Relaxed structures: MoReSe3Te

Hydrostatic pressure was applied to MoReSe3Te. The atoms and the lattice relaxed at each pressure.

MoReSe3Te (P3m1), at 1.5 GPa, spin-polarized, relaxed in rev-vdW-DF2 (VASP):
{"group": "P3m1", "cell": {"a": 3.378, "c": 12.748}, "sites": [["Mo", "1a", 0, 0, 0.2613], ["Re", "1b", "1/3", "2/3", 0.7454], ["Se", "1a", 0, 0, 0.6197], ["Se", "1a", 0, 0, 0.8712], ["Se", "1b", "1/3", "2/3", 0.3892], ["Te", "1b", "1/3", "2/3", 0.1131]]}

MoReSe3Te (P3m1), at 3 GPa, spin-polarized, relaxed in rev-vdW-DF2 (VASP):
{"group": "P3m1", "cell": {"a": 3.353, "c": 12.601}, "sites": [["Mo", "1a", 0, 0, 0.2616], ["Re", "1b", "1/3", "2/3", 0.7453], ["Se", "1a", 0, 0, 0.6172], ["Se", "1a", 0, 0, 0.8736], ["Se", "1b", "1/3", "2/3", 0.3913], ["Te", "1b", "1/3", "2/3", 0.1112]]}

MoReSe3Te (P3m1), at 6 GPa, spin-polarized, relaxed in rev-vdW-DF2 (VASP):
{"group": "P3m1", "cell": {"a": 3.307, "c": 12.412}, "sites": [["Mo", "1a", 0, 0, 0.2617], ["Re", "1b", "1/3", "2/3", 0.7452], ["Se", "1a", 0, 0, 0.6134], ["Se", "1a", 0, 0, 0.8774], ["Se", "1b", "1/3", "2/3", 0.3941], ["Te", "1b", "1/3", "2/3", 0.1082]]}
